Tetragonal HgBe2SeTe2 from first principles

HgBe2SeTe2 was modelled from HgZn2SeTe2 (I-4m2; itself made from ZnTe by substitution) by replacing Zn by Cd, then replacing Cd by Be.

Method
PBE: plane-wave DFT (VASP), gave the structure
HSE03: hybrid DFT (VASP), at the PBE geometry
PET-OMAD-S: machine-learned potential, relaxed for itself
MS2: meta-GGA DFT (GPAW), at the PBE geometry

Computing times, on virtual CPUs of a shared server
Method | k-points | One run
PBE (VASP) | 7×7×7 | not given
MS2 (GPAW) | 7×7×7 | 15 min on 2 CPUs
HSE03 (VASP) | 4×4×4 | not given
PET-OMAD-S | n/a | under 1 s on 1 CPU
One run is the wall time to compute the 6-atom cell from scratch, at fixed geometry with those k-points, plus any analysis of its bands, orbitals and charges, which differs between methods.

Spin-orbit coupling is left out of the properties listed below, though the crystal holds Hg and Te.

Structure
The crystal is tetragonal (I-4m2). Its primitive cell in extended XYZ format, in Å:
6
Lattice="0 -4.0723 0 -4.0723 0 0 2.0362 -2.0362 -9.0109" pbc="T T T"
Be 0 -4.072 -5.703
Be -2.036 -2.036 -3.307
Se -2.036 -4.072 -4.505
Te 0 -2.036 -7.064
Te 0 -2.036 -1.947
Hg 0 0 0

Be has 2 Se at 2.36 and 2 Te at 2.45 Å; Hg has 4 Te at 2.82 Å.

Properties
Property | Method and value
Band gap (eV) | PBE gives 0.67, HSE03 gives 1.23, MS2 gives 0.98
Formation energy (eV/atom) | PBE gives −0.314, PET-OMAD-S gives −0.331
Volume per atom (Å³) | PBE gives 24.91, PET-OMAD-S gives 23.86
Bulk modulus (GPa) | PBE gives 52, PET-OMAD-S gives 57
Harmonic-mean electron mass (m_e) | PBE gives 0.099
Harmonic-mean hole mass (m_e) | PBE gives 0.21
Shear modulus (GPa) | PBE gives 27, PET-OMAD-S gives 27
Debye temperature from elasticity (K) | PBE gives 239, PET-OMAD-S gives 238

In PBE the gap is direct; the valence edge is mainly Te p.

Stability
At 0 K, PBE finds no imaginary vibration at the zone centre.